Relaxed structures: Hf6MoAl

Films of Hf6MoAl with (100) faces were cut to different thicknesses. Each has the bulk's composition, and bare surfaces. Indices refer to the conventional cell of the ordered crystal (I4/mmm). On the tetragonal axes of the simpler crystal in which Al and Mo aren't told apart, (100) is of the type {110}. The in-plane lattice was held at the bulk's, and all atoms relaxed.

Hf6MoAl (I4/mmm), relaxed in PBEsol:
{"group": "I4/mmm", "cell": {"a": 4.522, "c": 15.453}, "sites": [["Al", "2b", 0, 0, 0.5], ["Hf", "4e", 0, 0, 0.2493], ["Hf", "8g", 0, 0.5, 0.1136], ["Mo", "2a", 0, 0, 0]]}

The (100) surface of Hf6MoAl (I4/mmm), 4.5 Å film, relaxed in r2SCAN:
16
Lattice="15.6338 0 0 0 4.5666 0 0 0 15.2617" pbc="T T F"
Al 0 2.283 6.263
Hf 1.813 0 6.424
Hf 13.821 0 6.424
Hf 6.106 0 6.725
Hf 9.528 0 6.725
Hf 3.989 2.283 6.683
Hf 11.645 2.283 6.683
Mo 7.817 2.283 6.95
Mo 0 0 8.312
Hf 1.711 2.283 8.537
Hf 13.922 2.283 8.537
Hf 3.828 0 8.579
Hf 11.806 0 8.579
Hf 6.004 2.283 8.838
Hf 9.63 2.283 8.838
Al 7.817 0 8.999

The (100) surface of Hf6MoAl (I4/mmm), 4.5 Å film, relaxed in PBEsol:
16
Lattice="15.4538 0.0004 0 0.0001 4.5215 0 0 0 15.2617" pbc="T T F"
Al 0 2.261 6.239
Hf 1.825 0 6.394
Hf 13.629 0 6.394
Hf 3.955 2.261 6.684
Hf 11.499 2.261 6.684
Hf 6.031 0 6.755
Hf 9.423 0 6.755
Mo 7.727 2.261 7.015
Mo 0 0 8.247
Hf 1.696 2.261 8.506
Hf 13.758 2.261 8.507
Hf 3.772 0 8.578
Hf 11.682 0 8.578
Hf 5.902 2.261 8.867
Hf 9.552 2.261 8.867
Al 7.727 0 9.022

The (100) surface of Hf6MoAl (I4/mmm), 6.8 Å film, relaxed in r2SCAN:
24
Lattice="15.6338 0 0 0 4.5666 0 0 0 17.5225" pbc="T T F"
Hf 6.169 0 6.479
Hf 9.465 0 6.479
Al 0 2.283 6.478
Hf 1.733 0 6.628
Hf 13.9 0 6.628
Hf 3.948 2.283 6.638
Hf 11.686 2.283 6.638
Mo 7.817 2.283 6.691
Mo 0 0 8.761
Hf 3.943 0 8.761
Al 7.817 0 8.761
Hf 11.691 0 8.761
Hf 1.866 2.283 8.761
Hf 6.039 2.283 8.761
Hf 9.595 2.283 8.761
Hf 13.768 2.283 8.761
Mo 7.817 2.283 10.831
Hf 1.733 0 10.895
Hf 13.9 0 10.895
Hf 3.948 2.283 10.885
Hf 11.686 2.283 10.885
Hf 6.169 0 11.043
Hf 9.465 0 11.043
Al 0 2.283 11.044

The (100) surface of Hf6MoAl (I4/mmm), 6.8 Å film, relaxed in PBEsol:
24
Lattice="15.4538 0.0004 0 0.0001 4.5215 0 0 0 17.5225" pbc="T T F"
Hf 6.084 0 6.493
Hf 9.369 0 6.493
Al 0 2.261 6.457
Hf 1.721 0 6.642
Hf 13.733 0 6.642
Hf 3.895 2.261 6.651
Mo 7.727 2.261 6.72
Hf 11.559 2.261 6.65
Mo 0 0 8.761
Hf 3.898 0 8.761
Al 7.727 0 8.761
Hf 11.555 0 8.761
Hf 1.84 2.261 8.761
Hf 5.949 2.261 8.761
Hf 9.505 2.261 8.761
Hf 13.614 2.261 8.761
Mo 7.727 2.261 10.802
Hf 1.721 0 10.881
Hf 13.733 0 10.881
Hf 3.895 2.261 10.872
Hf 11.559 2.261 10.872
Hf 6.084 0 11.03
Hf 9.37 0 11.03
Al 0 2.261 11.066

The (100) surface of Hf6MoAl (I4/mmm), 9.0 Å film, relaxed in r2SCAN:
32
Lattice="15.6338 0 0 0 4.5666 0 0 0 19.7833" pbc="T T F"
Al 0 2.283 6.39
Hf 1.714 0 6.533
Hf 13.919 0 6.533
Hf 6.199 0 6.56
Hf 9.435 0 6.56
Hf 3.996 2.283 6.579
Hf 11.637 2.283 6.579
Mo 7.817 2.283 6.76
Mo 0 0 8.613
Hf 3.926 0 8.608
Hf 11.708 0 8.608
Hf 1.869 2.283 8.635
Hf 13.765 2.283 8.635
Hf 6.039 2.283 8.809
Hf 9.595 2.283 8.809
Al 7.817 0 8.929
Al 0 2.283 10.854
Hf 1.778 0 10.974
Hf 13.856 0 10.974
Hf 5.948 0 11.148
Hf 9.686 0 11.148
Hf 3.891 2.283 11.175
Mo 7.817 2.283 11.171
Hf 11.743 2.283 11.175
Mo 0 0 13.024
Hf 3.82 0 13.204
Hf 11.813 0 13.204
Hf 1.618 2.283 13.223
Hf 14.015 2.283 13.223
Hf 6.103 2.283 13.25
Hf 9.531 2.283 13.25
Al 7.817 0 13.393

The (100) surface of Hf6MoAl (I4/mmm), 9.0 Å film, relaxed in PBEsol:
32
Lattice="15.4538 0.0004 0 0.0001 4.5215 0 0 0 19.7833" pbc="T T F"
Al 0 2.261 6.407
Hf 1.714 0 6.554
Hf 6.12 0 6.59
Hf 9.334 0 6.59
Hf 13.74 0 6.554
Hf 3.957 2.261 6.61
Hf 11.497 2.261 6.61
Mo 7.727 2.261 6.793
Mo 0 0 8.608
Hf 3.885 0 8.635
Hf 11.569 0 8.635
Hf 1.86 2.261 8.64
Hf 13.594 2.261 8.64
Hf 5.962 2.261 8.832
Hf 9.492 2.261 8.831
Al 7.727 0 8.944
Al 0 2.261 10.839
Hf 1.765 0 10.952
Hf 13.689 0 10.952
Hf 5.867 0 11.143
Hf 9.587 0 11.143
Hf 3.842 2.261 11.149
Hf 11.611 2.261 11.149
Mo 7.727 2.261 11.176
Mo 0 0 12.99
Hf 3.77 0 13.174
Hf 11.684 0 13.174
Hf 1.607 2.261 13.194
Hf 6.013 2.261 13.23
Hf 9.44 2.261 13.23
Hf 13.847 2.261 13.194
Al 7.727 0 13.377

The (100) surface of Hf6MoAl (I4/mmm), 11.3 Å film, relaxed in r2SCAN:
40
Lattice="15.6338 0 0 0 4.5666 0 0 0 22.044" pbc="T T F"
Al 0 2.283 6.366
Hf 6.158 0 6.515
Hf 9.476 0 6.515
Hf 1.699 0 6.566
Hf 13.935 0 6.566
Hf 3.934 2.283 6.601
Hf 11.7 2.283 6.601
Mo 7.817 2.283 6.683
Hf 3.901 0 8.647
Hf 11.733 0 8.647
Mo 0 0 8.679
Hf 1.806 2.283 8.692
Hf 13.828 2.283 8.692
Al 7.817 0 8.798
Hf 6.05 2.283 8.751
Hf 9.583 2.283 8.751
Hf 1.787 0 11.022
Hf 6.031 0 11.022
Hf 9.603 0 11.022
Hf 13.847 0 11.022
Al 0 2.283 11.022
Hf 3.901 2.283 11.022
Mo 7.817 2.283 11.022
Hf 11.733 2.283 11.022
Al 7.817 0 13.246
Hf 6.05 2.283 13.293
Hf 9.583 2.283 13.293
Mo 0 0 13.365
Hf 3.901 0 13.397
Hf 11.733 0 13.397
Hf 1.806 2.283 13.352
Hf 13.828 2.283 13.352
Hf 3.934 2.283 15.443
Mo 7.817 2.283 15.361
Hf 11.7 2.283 15.443
Hf 1.699 0 15.478
Hf 6.158 0 15.529
Hf 9.476 0 15.529
Hf 13.935 0 15.478
Al 0 2.283 15.678

The (100) surface of Hf6MoAl (I4/mmm), 11.3 Å film, relaxed in PBEsol:
40
Lattice="15.4538 0.0004 0 0.0001 4.5215 0 0 0 22.044" pbc="T T F"
Al 0 2.261 6.373
Hf 1.691 0 6.594
Hf 6.076 0 6.55
Hf 9.378 0 6.55
Hf 13.763 0 6.594
Hf 3.883 2.261 6.637
Hf 11.571 2.261 6.637
Mo 7.727 2.261 6.727
Mo 0 0 8.693
Hf 3.853 0 8.67
Hf 11.601 0 8.67
Hf 1.784 2.261 8.707
Hf 13.67 2.261 8.707
Al 7.727 0 8.824
Hf 5.967 2.261 8.775
Hf 9.486 2.261 8.775
Hf 1.78 0 11.022
Hf 5.937 0 11.022
Hf 9.516 0 11.022
Hf 13.674 0 11.022
Al 0 2.261 11.022
Hf 3.853 2.261 11.022
Mo 7.727 2.261 11.022
Hf 11.601 2.261 11.022
Al 7.727 0 13.22
Hf 1.784 2.261 13.337
Hf 5.968 2.261 13.269
Hf 9.486 2.261 13.269
Hf 13.67 2.261 13.337
Mo 0 0 13.351
Hf 3.853 0 13.374
Hf 11.601 0 13.374
Mo 7.727 2.261 15.317
Hf 3.883 2.261 15.407
Hf 11.571 2.261 15.407
Hf 1.691 0 15.45
Hf 6.076 0 15.494
Hf 9.378 0 15.494
Hf 13.763 0 15.45
Al 0 2.261 15.671
